Crystal record: C6H8Tl2O4 (P-1)

C6H8Tl2O4 was modelled from C6H8B2O4 (P-1) by replacing B by Tl.

We optimised the atoms and lattice with plane-wave rVV10 in our DFT code, keeping the symmetry. We then ran the hybrid HSE06+D3(BJ) (our DFT code) on the result.

Computing times, on virtual CPUs of a shared AMD EPYC server
Method | k-points | One run
rVV10 (our DFT code) | 4×4×3 | 38 s on 1 CPU
TM (VASP) | 4×4×3 | not given
r2SCAN+D3(BJ) (our DFT code) | 4×4×3 | 21 s on 1 CPU
DD-r2SCANH (VASP) | 2×2×2 | not given
HSE06+D3(BJ) (our DFT code) | 3×3×2 | 56 s on 1 CPU
HSE06+BSE (VASP) | 6×6×4 | not given
One run is the wall time to compute the 20-atom cell from scratch, at fixed geometry with those k-points, plus any analysis of its bands, orbitals and charges, which differs between methods. One run of DD-r2SCANH (VASP) leaves out the run for its permittivity. Semilocal runs correct the energies, forces and stresses of HSE06+D3(BJ) (our DFT code) for a coarse k-mesh, and a single run's time leaves them out. The time of a method with +BSE in its name includes its semilocal bands and screening, but not the run whose gap it borrows.

An atom moved by 1.3 Å as the cell relaxed, so its bonds may not be those that it was built with. The cell's proportions changed by 47% as it relaxed. Spin-orbit coupling is left out of the properties listed below, though the crystal holds Tl. The formation energy's elemental references include diamond-cubic C. The HSE06+D3(BJ) k-mesh is coarse, which can put its gap about 0.05 eV off.

The crystal is triclinic (P-1). Its primitive cell in extended XYZ format, in Å:
20
Lattice="5.4551 0.8524 -0.538 0.5463 5.3278 -0.3969 -2.2115 -2.6504 7.9976" pbc="T T T"
H 3.349 1.822 4.167
H 0.44 1.707 2.895
H -0.233 0.097 4.192
H 4.023 3.432 2.871
H 0.608 2.859 4.89
H 3.182 0.671 2.173
H 4.412 2.077 0.571
H -0.622 1.453 6.492
Tl 2.269 -0.29 5.31
Tl 1.521 3.819 1.753
C 1.215 -1.441 6.82
C 2.575 4.971 0.242
C 0.814 2.972 5.956
C 2.976 0.558 1.107
C 3.685 1.354 0.188
C 0.105 2.176 6.875
O 3.756 1.007 4.594
O 0.034 2.523 2.469
O 0.636 0.224 3.718
O 3.153 3.306 3.345

Method | Band gap (eV) | Formation energy (eV/atom) | Volume per atom (Å³) | Bulk modulus (GPa)
rVV10 | 2.64 | −0.377 | 10.91 | 28
HSE06+D3(BJ) | 4.09 | n/a | n/a | n/a

In rVV10 the gap is indirect; the valence edge is mainly O p. The hybrid DD-r2SCANH in the program VASP disagrees on the band gap, giving 5.22 eV. Excitons were added by the Bethe-Salpeter equation (HSE06+BSE, in VASP), on PBEsol bands moved rigidly to the gap of HSE06+D3(BJ). In tests, such excitons' binding energies lay up to 35% above those of published calculations. The ions are held still. In a polar crystal their screening weakens the real binding, at times severalfold if it is well under 1 eV. The equation's k-mesh and limited bands can put its refractive index 5% off, or 10% near the absorption edge. HSE06's gap is often 1 to 3 eV too narrow in a wide-gap crystal, and about 1 eV in a thin film, which puts the excitons too low by as much, and an index up to 15% too high. In HSE06+BSE, the lowest direct exciton's binding energy is 1.33 eV, the lowest bright exciton's energy is 3.18 eV and the mean refractive index at 589 nm is 2.13. The binding energy counts from the smallest direct gap, and that exciton is bright.

At 0 K, rVV10 finds no imaginary vibration at the zone centre.